Relaxed structures: ZrTiSi

In ZrTiSi, one Si atom in 9 (next to 6 Ti and 3 Zr) was replaced by Ga or Ge. All runs used one cell of 27 atoms, in which the atoms and the lattice relaxed.

ZrTiSi (P31m), relaxed in r2SCAN (VASP):
{"group": "P31m", "cell": {"a": 7.031, "c": 3.703}, "sites": [["Si", "1a", 0, 0, 0.0002], ["Si", "2b", "1/3", "2/3", 0.4998], ["Ti", "3c", 0, 0.2477, 0.5001], ["Zr", "3c", 0, 0.5935, 0.9999]]}

ZrTiSi (P31m), relaxed in PBEsol (VASP):
{"group": "P31m", "cell": {"a": 6.98, "c": 3.663}, "sites": [["Si", "1a", 0, 0, 0.0002], ["Si", "2b", "1/3", "2/3", 0.4998], ["Ti", "3c", 0, 0.249, 0.5001], ["Zr", "3c", 0, 0.5935, 0.9999]]}

ZrTiSi (P31m), relaxed in SG4 (VASP):
{"group": "P31m", "cell": {"a": 6.984, "c": 3.663}, "sites": [["Si", "1a", 0, 0, 0.9998], ["Si", "2b", "1/3", "2/3", 0.5002], ["Ti", "3c", 0, 0.2489, 0.4999], ["Zr", "3c", 0, 0.5934, 0.0001]]}

Ga substituting for Si (next to 6 Ti and 3 Zr) in ZrTiSi (P31m), 1 in 9, relaxed in r2SCAN (VASP):
{"group": "R3m", "cell": {"a": 12.223, "c": 11.09}, "sites": [["Ga", "3a", 0, 0, 0.0001], ["Si", "3a", 0, 0, 0.3329], ["Si", "3a", 0, 0, 0.667], ["Si", "18c", 0.0002, 0.3334, 0.1667], ["Ti", "9b", 0.1652, 0.0826, 0.4999], ["Ti", "9b", 0.1674, 0.0837, 0.832], ["Ti", "9b", 0.1676, 0.0838, 0.1682], ["Zr", "9b", 0.06, 0.53, 0.6667], ["Zr", "9b", 0.0624, 0.5312, 0.9998], ["Zr", "9b", 0.0629, 0.5314, 0.3334]]}

Ga substituting for Si (next to 6 Ti and 3 Zr) in ZrTiSi (P31m), 1 in 9, relaxed in PBEsol (VASP):
{"group": "R3m", "cell": {"a": 12.132, "c": 10.974}, "sites": [["Ga", "3a", 0, 0, 0.0002], ["Si", "3a", 0, 0, 0.3327], ["Si", "3a", 0, 0, 0.667], ["Si", "18c", 0.0002, 0.3335, 0.1667], ["Ti", "9b", 0.166, 0.083, 0.4999], ["Ti", "9b", 0.1683, 0.0841, 0.832], ["Ti", "9b", 0.1686, 0.0843, 0.1681], ["Zr", "9b", 0.0599, 0.5299, 0.6667], ["Zr", "9b", 0.0623, 0.5312, 0.9998], ["Zr", "9b", 0.0628, 0.5314, 0.3335]]}

Ga substituting for Si (next to 6 Ti and 3 Zr) in ZrTiSi (P31m), 1 in 9, relaxed in SG4 (VASP):
{"group": "R3m", "cell": {"a": 12.141, "c": 10.971}, "sites": [["Ga", "3a", 0, 0, 0.0001], ["Si", "3a", 0, 0, 0.3328], ["Si", "3a", 0, 0, 0.667], ["Si", "18c", 0.0002, 0.3335, 0.1667], ["Ti", "9b", 0.1659, 0.083, 0.4999], ["Ti", "9b", 0.1682, 0.0841, 0.832], ["Ti", "9b", 0.1685, 0.0842, 0.1682], ["Zr", "9b", 0.0599, 0.5299, 0.6667], ["Zr", "9b", 0.0623, 0.5312, 0.9998], ["Zr", "9b", 0.0627, 0.5314, 0.3335]]}

Ge substituting for Si (next to 6 Ti and 3 Zr) in ZrTiSi (P31m), 1 in 9, relaxed in r2SCAN (VASP):
{"group": "R3m", "cell": {"a": 12.201, "c": 11.099}, "sites": [["Ge", "3a", 0, 0, 0.9999], ["Si", "3a", 0, 0, 0.3332], ["Si", "3a", 0, 0, 0.6668], ["Si", "18c", 0.0001, 0.3334, 0.1667], ["Ti", "9b", 0.1651, 0.0826, 0.4999], ["Ti", "9b", 0.167, 0.0835, 0.1681], ["Ti", "9b", 0.167, 0.0835, 0.8319], ["Zr", "9b", 0.0607, 0.5304, 0.6667], ["Zr", "9b", 0.0624, 0.5312, 0.9998], ["Zr", "9b", 0.0628, 0.5314, 0.3335]]}

Ge substituting for Si (next to 6 Ti and 3 Zr) in ZrTiSi (P31m), 1 in 9, relaxed in PBEsol (VASP):
{"group": "R3m", "cell": {"a": 12.113, "c": 10.982}, "sites": [["Ge", "3a", 0, 0, 0.9999], ["Si", "3a", 0, 0, 0.3331], ["Si", "3a", 0, 0, 0.6668], ["Si", "18c", 0.0001, 0.3334, 0.1667], ["Ti", "9b", 0.166, 0.083, 0.4999], ["Ti", "9b", 0.1678, 0.0839, 0.168], ["Ti", "9b", 0.1678, 0.0839, 0.832], ["Zr", "9b", 0.0608, 0.5304, 0.6667], ["Zr", "9b", 0.0624, 0.5312, 0.9998], ["Zr", "9b", 0.0627, 0.5314, 0.3335]]}

Ge substituting for Si (next to 6 Ti and 3 Zr) in ZrTiSi (P31m), 1 in 9, relaxed in SG4 (VASP):
{"group": "R3m", "cell": {"a": 12.119, "c": 10.981}, "sites": [["Ge", "3a", 0, 0, 0.9999], ["Si", "3a", 0, 0, 0.3332], ["Si", "3a", 0, 0, 0.6668], ["Si", "18c", 0.0001, 0.3334, 0.1667], ["Ti", "9b", 0.1659, 0.083, 0.5], ["Ti", "9b", 0.1677, 0.0839, 0.168], ["Ti", "9b", 0.1678, 0.0839, 0.832], ["Zr", "9b", 0.0608, 0.5304, 0.6667], ["Zr", "9b", 0.0624, 0.5312, 0.9998], ["Zr", "9b", 0.0626, 0.5313, 0.3335]]}
